Relaxed structures: AlSb

One point defect at a time was put into AlSb: Sb-on-Al antisite; Sb vacancy. The perfect cell has 32 atoms. Its lattice was held, and the atoms relaxed.

A neutral Sb-on-Al antisite in AlSb (F-43m), 32-atom cell, relaxed in PBEsol (VASP):
{"group": "I-43m", "cell": {"a": 12.337}, "sites": [["Al", "6b", 0, 0, 0.5], ["Al", "24g", 0.0013, 0.2529, 0.2529], ["Sb", "2a", 0, 0, 0], ["Sb", "8c", 0.1373, 0.1373, 0.8627], ["Sb", "24g", 0.1239, 0.1239, 0.3751]]}
